Relaxed structures from a DFT study of Zr on Dy's site in Dy2O3 (Ia-3)

They can include metastable forms and reference structures, such as a clean host or a free molecule. Learned potentials proposed many of the starting structures, and made any amorphous part.

A periodic cell (Dy31O48Zr, charge +1), relaxed in r2SCAN:
80
Lattice="0 0 -10.5989 0 10.5989 0 10.5989 0 0" pbc="T T T"
Dy 7.953 2.288 -10.591
Dy 2.651 2.994 -10.572
O 9.186 9.284 -9.677
O 3.822 1.378 -9.558
O 6.81 3.92 -9.562
O 1.493 6.701 -9.559
O 9.674 1.412 -9.287
O 1.04 3.822 -9.223
O 6.347 6.804 -9.238
O 4.216 9.102 -9.234
O 1.312 9.673 -9.189
O 6.701 1.042 -9.106
O 3.924 4.253 -9.103
O 9.229 6.382 -9.107
Dy 5.311 2.657 -8.29
Dy 0.009 7.954 -8.313
Dy 7.61 5.308 -7.951
Dy 8.31 10.586 -7.958
Dy 2.993 0.026 -7.949
Dy 2.309 5.312 -7.945
Dy 0.028 2.652 -7.605
Dy 5.29 7.949 -7.614
O 1.378 1.042 -6.779
O 9.234 4.249 -6.808
O 3.922 6.351 -6.793
O 6.678 9.559 -6.814
O 4.253 1.497 -6.676
O 6.351 3.809 -6.678
O 1.039 6.81 -6.681
O 9.556 9.104 -6.704
O 9.102 1.368 -6.385
O 6.788 6.675 -6.353
O 3.793 9.236 -6.352
O 1.497 3.925 -6.348
Dy -0.001 0 -5.303
Dy 5.298 -0.001 -5.301
Dy 2.655 2.31 -5.289
Dy 7.948 2.987 -5.31
Dy 5.297 5.299 -5.303
Dy 10.597 5.3 -5.302
Dy 2.649 7.613 -5.294
Dy 7.942 8.287 -5.316
O 6.803 1.364 -4.253
O 3.807 3.923 -4.251
O 9.098 6.671 -4.256
O 1.494 9.232 -4.22
O 1.041 1.494 -3.899
O 9.558 3.787 -3.922
O 4.246 6.789 -3.927
O 6.345 9.099 -3.929
O 3.919 1.04 -3.79
O 6.675 4.248 -3.812
O 1.363 6.349 -3.797
O 9.22 9.556 -3.823
Dy 5.307 2.65 -2.99
Dy 10.571 7.945 -2.998
Dy 2.986 5.29 -2.653
Dy 8.287 5.286 -2.658
Dy 7.603 10.572 -2.656
Dy 2.286 0.01 -2.646
Dy 10.586 2.644 -2.29
Dy 5.285 7.943 -2.314
O 1.367 4.217 -1.497
O 6.671 6.345 -1.502
O 3.896 9.557 -1.497
O 9.283 0.925 -1.415
O 6.379 1.496 -1.369
O 4.247 3.793 -1.366
O 9.554 6.779 -1.38
O 0.925 9.186 -1.317
O 9.102 3.897 -1.044
O 3.786 6.678 -1.042
O 6.777 9.221 -1.047
O 1.412 1.314 -0.927
Zr 0.001 0.004 0
Dy 5.299 5.299 -0.003
Dy 10.597 5.299 -0.003
Dy 7.945 7.604 -0.028
Dy 2.643 8.31 -0.015
Dy 5.298 10.597 -0.002

A periodic cell (Dy31O48Zr, charge -1), relaxed in r2SCAN:
80
Lattice="0 0 -10.5989 0 10.5989 0 10.5989 0 0" pbc="T T T"
Dy 5.279 5.284 -10.597
Dy 7.969 7.652 -10.594
Dy 2.527 2.906 -10.456
Zr 0.187 0.187 -10.412
O 3.951 1.402 -9.625
O 6.799 3.939 -9.554
O 1.498 6.697 -9.561
O 9.195 9.298 -9.574
O 9.506 1.464 -9.255
O 0.974 3.952 -9.197
O 6.341 6.826 -9.23
O 4.228 9.131 -9.235
O 6.697 1.037 -9.1
O 3.903 4.251 -9.083
O 9.215 6.383 -9.11
O 1.343 9.506 -9.135
Dy 5.318 2.658 -8.302
Dy 10.595 7.95 -8.294
Dy 2.905 0.143 -8.072
Dy 2.296 5.319 -7.941
Dy 7.618 5.311 -7.947
Dy 8.298 10.59 -7.949
Dy 0.142 2.528 -7.694
Dy 5.264 7.978 -7.609
O 9.24 4.267 -6.812
O 3.926 6.357 -6.783
O 6.67 9.552 -6.8
O 4.25 1.515 -6.695
O 6.357 3.816 -6.673
O 1.046 6.801 -6.659
O 9.547 9.093 -6.659
O 1.402 0.976 -6.648
O 9.131 1.364 -6.371
O 1.515 3.904 -6.348
O 6.787 6.682 -6.341
O 3.787 9.24 -6.333
Dy 5.284 0.002 -5.319
Dy 2.658 2.298 -5.281
Dy 7.979 2.99 -5.335
Dy 0.002 5.281 -5.315
Dy 5.299 5.299 -5.3
Dy 2.652 7.619 -5.287
Dy 7.945 8.286 -5.291
Dy 10.595 10.594 -5.271
O 6.826 1.369 -4.258
O 3.816 3.927 -4.242
O 9.116 6.677 -4.247
O 1.489 9.217 -4.217
O 1.039 1.499 -3.902
O 9.552 3.799 -3.929
O 4.258 6.787 -3.917
O 6.351 9.116 -3.922
O 3.94 1.047 -3.799
O 6.683 4.259 -3.812
O 1.369 6.341 -3.772
O 9.227 9.54 -3.783
Dy 5.312 2.654 -2.98
Dy 0.005 7.971 -2.947
Dy 8.286 5.308 -2.654
Dy 7.652 0.005 -2.629
Dy 2.99 5.265 -2.62
Dy 2.306 10.597 -2.65
Dy 10.589 2.65 -2.301
Dy 5.307 7.945 -2.313
O 1.364 4.228 -1.468
O 6.677 6.35 -1.484
O 3.94 9.548 -1.506
O 9.298 1.026 -1.402
O 6.382 1.489 -1.383
O 4.266 3.787 -1.359
O 9.539 6.816 -1.372
O 1.027 9.197 -1.301
O 1.465 1.345 -1.093
O 9.094 3.94 -1.051
O 6.814 9.227 -1.06
O 3.799 6.67 -1.046
Dy 7.949 2.305 -0.003
Dy 10.593 5.328 -0.004
Dy 2.65 8.298 -0.009
Dy 5.327 10.595 -0.006

A periodic cell (Dy31O48Zr, atomic moments summing to 0.6 μB), relaxed in r2SCAN:
80
Lattice="0 0 -10.5989 0 10.5989 0 10.5989 0 0" pbc="T T T"
Dy 5.3 0.011 -10.586
Dy 7.96 2.311 -10.579
Dy 2.64 2.97 -10.584
Dy 0.013 5.3 -10.588
Dy 5.314 5.313 -10.593
Dy 2.661 8.31 -10.592
O 3.81 1.38 -9.543
O 6.808 3.938 -9.545
O 1.51 6.686 -9.543
O 9.15 9.264 -9.538
O 9.61 1.411 -9.287
O 1.056 3.809 -9.219
O 6.36 6.823 -9.233
O 4.236 9.115 -9.213
O 1.312 9.611 -9.189
O 6.686 1.056 -9.088
O 3.927 4.256 -9.104
O 9.242 6.377 -9.102
Dy 5.308 2.661 -8.282
Dy 0.021 7.962 -8.288
Dy 2.97 0.014 -7.959
Dy 7.619 5.324 -7.951
Dy 8.309 0.007 -7.938
Dy 2.317 5.308 -7.938
Dy 0.014 2.64 -7.629
Dy 5.299 7.956 -7.603
O 1.38 1.056 -6.79
O 9.24 4.26 -6.805
O 3.93 6.351 -6.783
O 6.676 9.561 -6.792
O 4.255 1.495 -6.672
O 6.351 3.815 -6.668
O 1.054 6.809 -6.661
O 9.568 9.111 -6.676
O 9.115 1.386 -6.363
O 1.494 3.927 -6.344
O 6.799 6.681 -6.344
O 3.794 9.241 -6.339
Dy 0.011 0.013 -5.299
Dy 5.312 0.006 -5.285
Dy 2.661 2.318 -5.292
Dy 7.956 2.996 -5.299
Dy 0.006 5.314 -5.286
Dy 5.309 5.31 -5.29
Dy 2.648 7.62 -5.274
Dy 7.953 8.302 -5.301
O 6.822 1.366 -4.239
O 3.815 3.932 -4.248
O 9.106 6.693 -4.239
O 1.496 9.242 -4.222
O 1.057 1.511 -3.913
O 9.562 3.807 -3.922
O 4.255 6.8 -3.917
O 6.36 9.106 -3.906
O 9.226 9.588 -3.856
O 3.938 1.056 -3.79
O 6.682 4.256 -3.8
O 1.366 6.36 -3.776
Dy 5.325 2.649 -2.98
Dy 10.556 8.003 -2.948
Dy 2.311 0.021 -2.638
Dy 2.996 5.3 -2.642
Dy 8.303 5.298 -2.645
Dy 7.65 10.557 -2.596
Dy 0.008 2.661 -2.29
Dy 5.298 7.954 -2.296
O 1.386 4.236 -1.484
O 6.693 6.36 -1.494
O 3.923 9.569 -1.487
O 9.264 1.062 -1.447
O 6.376 1.497 -1.357
O 4.259 3.794 -1.358
O 9.588 6.742 -1.372
O 1.061 9.152 -1.335
O 1.411 1.312 -0.988
O 9.112 3.923 -1.03
O 3.808 6.678 -1.037
O 6.743 9.227 -1.01
Zr 10.5 10.5 -0.099
Dy 8.003 7.65 -0.043

A periodic cell (Dy31O48Zr, charge +1), relaxed in r2SCAN:
80
Lattice="0 0 -10.5989 0 10.5989 0 10.5989 0 0" pbc="T T T"
Dy 0.009 0.028 -10.597
Dy 7.955 7.617 -10.598
Dy 2.658 8.306 -10.593
O 6.788 3.931 -9.551
O 9.139 9.236 -9.554
O 3.713 1.306 -9.458
O 1.496 6.699 -9.546
O 9.548 1.502 -9.228
O 1.037 3.816 -9.232
O 6.326 6.816 -9.231
O 4.212 9.19 -9.166
O 6.659 1.051 -9.105
O 3.922 4.234 -9.105
O 9.225 6.361 -9.092
O 1.459 9.641 -9.02
Dy 5.303 2.657 -8.287
Dy 0.008 7.955 -8.283
Zr 3.016 0 -7.95
Dy 8.293 0 -7.951
Dy 2.305 5.299 -7.951
Dy 7.609 5.3 -7.952
Dy 0.008 2.645 -7.62
Dy 5.302 7.942 -7.617
O 1.459 0.961 -6.883
O 9.225 4.239 -6.811
O 3.922 6.364 -6.798
O 6.658 9.548 -6.799
O 4.213 1.41 -6.737
O 6.326 3.784 -6.672
O 1.037 6.783 -6.671
O 9.548 9.096 -6.675
O 1.496 3.899 -6.355
O 6.788 6.669 -6.351
O 3.71 9.292 -6.446
O 9.139 1.363 -6.348
Dy 2.658 2.293 -5.31
Dy 7.955 2.982 -5.306
Dy 5.296 5.302 -5.299
Dy 10.594 5.287 -5.302
Dy 2.627 7.602 -5.303
Dy 7.951 8.282 -5.301
Dy 0.009 10.571 -5.307
Dy 5.31 10.592 -5.295
O 6.787 1.36 -4.273
O 3.797 3.916 -4.266
O 9.107 6.67 -4.256
O 1.505 9.221 -4.244
O 1.051 1.495 -3.961
O 9.548 3.799 -3.933
O 4.247 6.803 -3.933
O 6.338 9.102 -3.931
O 3.93 1.037 -3.824
O 6.67 4.249 -3.811
O 1.373 6.343 -3.814
O 9.235 9.557 -3.812
Dy 5.296 2.652 -2.998
Dy 0 7.944 -2.983
Dy 2.313 0 -2.652
Dy 7.613 0 -2.652
Dy 2.988 5.299 -2.652
Dy 8.286 5.3 -2.652
Dy 0.001 2.655 -2.321
Dy 5.296 7.947 -2.307
O 9.235 1.043 -1.493
O 1.373 4.256 -1.489
O 6.669 6.349 -1.493
O 3.93 9.562 -1.48
O 6.338 1.497 -1.373
O 4.247 3.796 -1.371
O 9.548 6.801 -1.371
O 1.051 9.103 -1.343
O 1.505 1.379 -1.06
O 9.107 3.929 -1.048
O 3.797 6.683 -1.038
O 6.787 9.239 -1.033
Dy 5.31 0.009 -0.009
Dy 7.951 2.317 -0.003
Dy 2.628 2.998 -0.002
Dy 5.297 5.298 -0.005
Dy 10.594 5.311 -0.002

A periodic cell (Dy31O48Zr, charge -1), relaxed in r2SCAN:
80
Lattice="0 0 -10.5989 0 10.5989 0 10.5989 0 0" pbc="T T T"
Dy 7.942 7.638 -10.59
Dy 2.664 8.306 -10.59
Dy 0.11 0.128 -10.503
Dy 2.521 2.924 -10.467
O 3.925 1.379 -9.634
O 6.782 3.948 -9.563
O 1.488 6.713 -9.562
O 9.142 9.256 -9.545
O 9.47 1.53 -9.226
O 0.941 3.955 -9.213
O 6.301 6.837 -9.237
O 4.18 9.251 -9.177
O 6.685 1.048 -9.113
O 3.896 4.25 -9.096
O 9.201 6.383 -9.102
O 1.438 9.536 -9.018
Dy 5.314 2.663 -8.324
Dy 10.595 7.958 -8.281
Zr 2.813 0.295 -8.192
Dy 8.293 0.009 -7.954
Dy 2.276 5.309 -7.95
Dy 7.602 5.315 -7.953
Dy 0.137 2.536 -7.695
Dy 5.227 8.002 -7.601
O 4.152 1.428 -6.819
O 9.216 4.263 -6.819
O 3.906 6.336 -6.796
O 6.667 9.556 -6.816
O 1.438 0.882 -6.712
O 6.325 3.785 -6.679
O 1.025 6.783 -6.667
O 9.54 9.091 -6.662
O 9.146 1.36 -6.353
O 1.497 3.888 -6.35
O 6.764 6.679 -6.351
O 3.826 9.173 -6.242
Dy 5.264 10.575 -5.35
Dy 2.649 2.277 -5.309
Dy 7.973 2.982 -5.337
Dy 5.282 5.295 -5.31
Dy 10.584 5.272 -5.324
Dy 2.64 7.6 -5.288
Dy 7.934 8.282 -5.306
Dy 10.591 10.57 -5.275
O 6.8 1.373 -4.279
O 3.795 3.908 -4.265
O 9.099 6.67 -4.263
O 1.476 9.201 -4.218
O 1.035 1.499 -3.953
O 9.538 3.802 -3.941
O 4.247 6.764 -3.915
O 6.335 9.113 -3.943
O 3.932 1.043 -3.84
O 6.666 4.254 -3.822
O 1.352 6.317 -3.78
O 9.217 9.532 -3.792
Dy 5.295 2.648 -2.994
Dy 0.002 7.948 -2.966
Dy 7.624 0.017 -2.665
Dy 8.271 5.307 -2.663
Dy 2.321 10.59 -2.664
Dy 2.983 5.263 -2.624
Dy 10.597 2.661 -2.327
Dy 5.298 7.943 -2.328
O 9.246 1.071 -1.485
O 1.353 4.255 -1.469
O 6.656 6.346 -1.497
O 3.948 9.551 -1.502
O 6.358 1.492 -1.391
O 4.257 3.791 -1.369
O 9.511 6.827 -1.38
O 1.066 9.119 -1.327
O 1.518 1.393 -1.159
O 9.089 3.954 -1.063
O 6.815 9.226 -1.075
O 3.792 6.681 -1.041
Dy 7.948 2.329 -0.018
Dy 5.266 5.29 -0.007
Dy 10.58 5.344 -0.018
Dy 5.348 10.588 -0.013

A periodic cell (Dy31O48Zr, charge -1, atomic moments summing to 1.2 μB), relaxed in r2SCAN:
80
Lattice="0 0 -10.5989 0 10.5989 0 10.5989 0 0" pbc="T T T"
Dy 0.089 0.091 -10.534
Dy 2.578 2.946 -10.528
Dy 7.88 7.683 -10.522
Dy 5.42 10.514 -10.525
O 6.782 3.937 -9.57
O 1.487 6.697 -9.559
O 9.244 9.238 -9.599
O 3.857 1.312 -9.527
O 9.499 1.5 -9.229
O 0.982 3.894 -9.224
O 6.26 6.716 -9.223
O 4.123 9.21 -9.171
O 6.688 1.132 -9.091
O 3.894 4.229 -9.102
O 9.195 6.378 -9.085
O 1.447 9.567 -9.016
Dy 5.305 2.666 -8.303
Dy 0.008 7.957 -8.292
Zr 2.938 0.117 -8.056
Dy 2.296 5.311 -7.954
Dy 7.596 5.298 -7.957
Dy 8.239 10.525 -8.024
Dy 0.06 2.565 -7.656
Dy 5.341 8.044 -7.677
O 4.174 1.46 -6.76
O 9.229 4.233 -6.822
O 3.927 6.381 -6.821
O 1.436 0.919 -6.745
O 6.325 3.799 -6.672
O 1.039 6.782 -6.67
O 9.531 9.076 -6.68
O 6.658 9.6 -6.71
O 9.122 1.349 -6.352
O 1.496 3.895 -6.358
O 6.79 6.69 -6.36
O 3.696 9.322 -6.439
Dy 5.263 0.001 -5.314
Dy 2.638 2.291 -5.296
Dy 7.961 2.978 -5.33
Dy 5.285 5.322 -5.321
Dy 10.584 5.285 -5.317
Dy 2.643 7.633 -5.336
Dy 7.931 8.296 -5.295
Dy 10.584 10.573 -5.303
O 6.769 1.381 -4.281
O 3.798 3.926 -4.267
O 9.102 6.671 -4.256
O 1.494 9.215 -4.233
O 1.028 1.495 -3.948
O 9.539 3.805 -3.938
O 4.235 6.805 -3.947
O 6.306 9.116 -3.947
O 3.919 1.059 -3.814
O 6.66 4.267 -3.811
O 1.364 6.338 -3.813
O 9.222 9.541 -3.804
Dy 5.295 2.651 -2.98
Dy 10.593 7.951 -2.967
Dy 7.62 0.019 -2.668
Dy 2.973 5.284 -2.648
Dy 8.271 5.325 -2.642
Dy 2.328 10.591 -2.648
Dy 10.598 2.662 -2.325
Dy 5.295 7.949 -2.328
O 9.255 1.063 -1.493
O 1.356 4.264 -1.477
O 6.645 6.347 -1.486
O 3.954 9.541 -1.477
O 6.366 1.485 -1.373
O 4.22 3.769 -1.369
O 9.522 6.831 -1.366
O 1.071 9.12 -1.344
O 6.826 9.217 -1.154
O 1.527 1.395 -1.128
O 9.095 3.95 -1.059
O 3.782 6.669 -1.054
Dy 7.951 2.328 -0.01
Dy 5.273 5.274 -0.017
Dy 10.567 5.342 -0.006
Dy 2.654 8.298 -0.002

A periodic cell (Dy31O48Zr, atomic moments summing to 0.6 μB), relaxed in r2SCAN:
80
Lattice="0 0 -10.5989 0 10.5989 0 10.5989 0 0" pbc="T T T"
Dy 2.657 8.304 -10.597
Dy 0.076 0.09 -10.526
Dy 2.574 2.956 -10.524
O 6.785 3.944 -9.561
O 1.489 6.705 -9.557
O 3.85 1.329 -9.546
O 9.141 9.251 -9.549
O 9.497 1.518 -9.218
O 0.991 3.904 -9.222
O 6.307 6.832 -9.238
O 4.199 9.223 -9.185
O 6.676 1.049 -9.114
O 3.91 4.243 -9.093
O 9.207 6.375 -9.101
O 1.452 9.555 -9.017
Dy 5.313 2.661 -8.308
Dy 10.595 7.957 -8.282
Zr 2.933 0.127 -8.059
Dy 8.288 0.004 -7.951
Dy 2.29 5.311 -7.953
Dy 7.609 5.308 -7.953
Dy 0.09 2.574 -7.656
Dy 5.26 7.977 -7.625
O 4.185 1.443 -6.773
O 9.233 4.235 -6.829
O 3.912 6.375 -6.8
O 6.645 9.555 -6.807
O 1.443 0.907 -6.731
O 6.327 3.792 -6.678
O 1.03 6.786 -6.669
O 9.534 9.093 -6.665
O 1.504 3.895 -6.357
O 6.771 6.677 -6.358
O 3.682 9.315 -6.449
O 9.14 1.362 -6.35
Dy 2.644 2.287 -5.298
Dy 7.963 2.985 -5.327
Dy 5.285 5.305 -5.308
Dy 10.588 5.279 -5.317
Dy 2.625 7.627 -5.313
Dy 7.934 8.282 -5.305
Dy 5.27 10.591 -5.329
Dy 10.592 10.572 -5.281
O 6.779 1.366 -4.29
O 3.797 3.921 -4.26
O 9.1 6.668 -4.266
O 1.486 9.213 -4.225
O 1.035 1.498 -3.942
O 9.542 3.799 -3.939
O 4.238 6.805 -3.94
O 6.318 9.113 -3.946
O 3.926 1.04 -3.83
O 6.663 4.256 -3.82
O 1.365 6.337 -3.811
O 9.213 9.535 -3.795
Dy 5.291 2.654 -2.998
Dy 10.596 7.947 -2.973
Dy 7.616 0.012 -2.662
Dy 8.276 5.303 -2.661
Dy 2.311 10.595 -2.651
Dy 2.979 5.287 -2.642
Dy 10.595 2.659 -2.318
Dy 5.293 7.945 -2.321
O 9.243 1.052 -1.481
O 1.364 4.258 -1.477
O 6.66 6.346 -1.498
O 3.939 9.556 -1.497
O 6.35 1.5 -1.389
O 4.237 3.783 -1.359
O 9.526 6.813 -1.379
O 1.053 9.115 -1.331
O 1.515 1.389 -1.111
O 9.096 3.944 -1.057
O 6.802 9.232 -1.064
O 3.794 6.68 -1.045
Dy 5.331 0.003 -0.023
Dy 7.952 2.323 -0.011
Dy 5.279 5.293 -0.01
Dy 10.583 5.329 -0.008
Dy 7.95 7.632 0.001

A periodic cell (Dy63O96Zr, charge +1), relaxed in r2SCAN:
160
Lattice="-10.5989 -10.5989 0 -10.5989 0 -10.5989 0 -10.5989 -10.5989" pbc="T T T"
O -12.01 -11.912 -20.271
O -14.848 -14.394 -19.83
O -17.276 -16.946 -19.701
Dy -12.89 -10.611 -18.552
Dy -13.586 -15.893 -18.548
Dy -15.903 -13.249 -18.206
Dy -10.576 -7.946 -18.202
O -17.274 -14.852 -17.391
O -14.518 -11.64 -17.406
O -9.224 -9.558 -17.388
O -16.946 -19.702 -17.275
O -14.852 -17.391 -17.274
O -11.647 -12.096 -17.301
O -12.099 -9.23 -16.983
O -19.702 -17.276 -16.945
O -14.405 -14.525 -16.948
Dy -13.249 -18.206 -15.902
Dy -15.897 -15.897 -15.897
Dy -18.549 -13.586 -15.893
Dy -13.252 -12.91 -15.902
Dy -10.598 -10.6 -15.896
Dy -7.947 -8.293 -15.888
O -17.391 -17.274 -14.852
O -12.099 -14.531 -14.855
O -9.11 -11.971 -14.856
O -14.4 -9.23 -14.855
O -14.395 -19.83 -14.848
O -11.64 -17.406 -14.518
O -16.948 -14.405 -14.525
O -14.855 -12.099 -14.53
O -9.56 -9.106 -14.527
O -11.644 -6.798 -14.529
O -14.525 -16.948 -14.405
O -9.23 -14.855 -14.399
O -19.83 -14.848 -14.393
O -11.973 -11.646 -14.415
O -6.669 -9.554 -14.399
Dy -15.893 -18.549 -13.586
Dy -10.602 -13.25 -13.589
Dy -12.911 -15.902 -13.251
Dy -2.994 -10.622 -13.251
Dy -12.905 -5.308 -13.25
Dy -18.206 -15.902 -13.248
Dy -13.589 -10.602 -13.249
Dy -8.294 -10.599 -13.247
Dy -10.611 -18.552 -12.89
Dy -15.902 -13.252 -12.91
Dy -5.309 -13.251 -12.904
Dy -10.599 -7.95 -12.904
O -9.23 -16.983 -12.099
O -14.531 -14.856 -12.098
O -17.301 -11.646 -12.096
O -6.67 -11.638 -12.092
O -11.972 -9.555 -12.095
O -9.226 -6.341 -12.088
O -11.912 -20.271 -12.01
O -11.646 -14.415 -11.973
O -9.555 -12.096 -11.971
O -14.856 -9.11 -11.971
O -4.214 -9.098 -11.967
O -6.342 -6.798 -11.967
O -11.639 -3.809 -11.973
O -20.271 -12.01 -11.912
O -12.096 -17.301 -11.646
O -17.406 -14.518 -11.639
O -6.798 -14.529 -11.643
O -14.415 -11.973 -11.646
O -3.81 -11.974 -11.639
O -9.101 -9.226 -11.642
O -12.092 -6.67 -11.638
Dy -7.947 -18.203 -10.576
Dy -10.6 -15.896 -10.598
Dy -5.3 -15.898 -10.597
Dy -13.25 -13.589 -10.602
Dy -18.553 -12.891 -10.611
Dy -7.95 -12.904 -10.598
Dy -15.896 -10.598 -10.6
Dy -10.599 -10.599 -10.597
Dy -5.302 -10.599 -10.598
Dy -13.248 -8.294 -10.599
Dy -2.645 -8.307 -10.586
Dy -7.948 -7.608 -10.595
Dy -10.598 -5.301 -10.599
Dy -5.299 -5.299 -10.598
Dy -13.25 -2.994 -10.622
O -9.106 -14.528 -9.559
O -12.096 -11.972 -9.554
O -17.388 -9.224 -9.558
O -6.783 -9.225 -9.551
O -14.4 -6.668 -9.554
O -3.791 -6.68 -9.558
O -9.102 -3.896 -9.551
O -0.925 -9.188 -9.286
O -9.558 -17.388 -9.224
O -14.855 -14.4 -9.23
O -16.983 -12.099 -9.23
O -6.341 -12.088 -9.226
O -11.643 -9.101 -9.225
O -9.552 -6.783 -9.224
O -9.286 -0.926 -9.188
O -11.972 -14.856 -9.11
O -9.225 -11.643 -9.101
O -14.528 -9.56 -9.105
O -3.897 -9.551 -9.102
O -6.667 -6.342 -9.098
O -11.968 -4.214 -9.098
Dy -10.599 -13.248 -8.293
Dy -15.889 -7.947 -8.293
Dy -5.296 -7.946 -8.287
Dy -10.586 -2.645 -8.307
Dy -8.293 -15.889 -7.947
Dy -18.203 -10.576 -7.947
Dy -12.904 -10.598 -7.949
Dy -7.608 -10.595 -7.947
Dy -8.287 -5.296 -7.946
Dy -2.991 -5.295 -7.948
Dy -10.595 -7.947 -7.608
Dy -5.305 -2.648 -7.611
O -14.53 -11.643 -6.797
O -9.225 -9.551 -6.783
O -11.967 -6.342 -6.797
O -1.367 -6.349 -6.803
O -6.673 -4.249 -6.792
O -9.554 -14.4 -6.668
O -11.638 -12.092 -6.669
O -6.342 -9.099 -6.666
O -4.25 -6.792 -6.672
O -9.558 -3.791 -6.679
O -6.798 -11.967 -6.342
O -12.088 -9.226 -6.341
O -9.099 -6.667 -6.342
O -3.807 -3.924 -6.346
O -6.804 -1.368 -6.349
Dy -13.251 -12.905 -5.309
Dy -10.599 -10.598 -5.301
Dy -5.299 -10.598 -5.298
Dy -7.946 -8.287 -5.295
Dy -2.649 -7.611 -5.305
Dy -10.599 -5.299 -5.298
Dy -5.301 -5.301 -5.3
Dy 0 -5.299 -5.298
Dy -7.949 -2.992 -5.295
Dy -5.3 0 -5.298
O -1.496 -3.922 -4.252
O -9.098 -11.967 -4.214
O -6.793 -6.672 -4.249
O -9.551 -9.102 -3.896
O -6.346 -3.807 -3.923
O -4.252 -1.496 -3.922
O -11.974 -11.639 -3.809
O -6.68 -9.558 -3.791
O -3.924 -6.346 -3.807
Dy -10.622 -13.251 -2.994
Dy -5.295 -7.949 -2.991
Dy -8.308 -10.587 -2.645
Dy -7.611 -5.305 -2.648
O -3.922 -4.253 -1.495
O -6.349 -6.803 -1.367
O -9.188 -9.286 -0.925
Zr 0 0.001 0.001

A periodic cell (Dy31O48Zr, charge +1), relaxed in HSE06:
80
Lattice="0 0 -10.5989 0 10.5989 0 10.5989 0 0" pbc="T T T"
Dy 7.959 2.284 -10.586
Dy 2.647 2.991 -10.573
O 9.196 9.294 -9.691
O 3.82 1.376 -9.561
O 6.816 3.921 -9.562
O 1.497 6.702 -9.561
O 9.687 1.402 -9.297
O 1.038 3.82 -9.225
O 6.347 6.811 -9.239
O 4.212 9.1 -9.235
O 1.302 9.687 -9.199
O 6.701 1.04 -9.103
O 3.925 4.254 -9.101
O 9.232 6.385 -9.103
Dy 5.31 2.656 -8.291
Dy 0.014 7.96 -8.316
Dy 2.989 0.027 -7.953
Dy 7.611 5.311 -7.952
Dy 8.314 10.581 -7.963
Dy 2.309 5.311 -7.945
Dy 0.027 2.648 -7.61
Dy 5.287 7.949 -7.614
O 1.375 1.04 -6.781
O 9.236 4.249 -6.815
O 3.922 6.35 -6.795
O 6.676 9.56 -6.819
O 4.253 1.499 -6.675
O 6.349 3.806 -6.678
O 1.038 6.817 -6.68
O 9.558 9.101 -6.704
O 9.098 1.366 -6.389
O 6.79 6.675 -6.352
O 3.786 9.237 -6.352
O 1.499 3.926 -6.348
Dy 5.298 -0.001 -5.301
Dy 10.597 0 -5.302
Dy 2.654 2.31 -5.29
Dy 7.949 2.987 -5.313
Dy 5.298 5.299 -5.302
Dy 10.596 5.3 -5.302
Dy 2.648 7.612 -5.29
Dy 7.942 8.288 -5.315
O 6.81 1.362 -4.253
O 3.805 3.923 -4.251
O 9.096 6.672 -4.255
O 1.497 9.233 -4.216
O 1.039 1.498 -3.899
O 9.559 3.781 -3.924
O 4.248 6.792 -3.926
O 6.345 9.097 -3.928
O 3.92 1.04 -3.784
O 6.674 4.249 -3.809
O 1.361 6.348 -3.79
O 9.221 9.558 -3.822
Dy 5.311 2.65 -2.989
Dy 10.571 7.949 -2.995
Dy 2.986 5.288 -2.652
Dy 8.288 5.286 -2.658
Dy 7.606 10.572 -2.652
Dy 2.283 0.015 -2.641
Dy 10.581 2.638 -2.286
Dy 5.285 7.943 -2.312
O 1.365 4.213 -1.501
O 6.672 6.345 -1.504
O 3.896 9.559 -1.501
O 9.293 0.91 -1.405
O 6.384 1.498 -1.368
O 4.248 3.786 -1.364
O 9.557 6.78 -1.379
O 0.91 9.196 -1.307
O 9.099 3.897 -1.042
O 3.78 6.677 -1.041
O 6.779 9.222 -1.044
O 1.401 1.304 -0.914
Zr 0 0.002 -0.001
Dy 5.299 5.299 -0.003
Dy 10.598 5.299 -0.003
Dy 7.948 7.606 -0.028
Dy 2.638 8.315 -0.019
Dy 5.299 10.597 -0.002
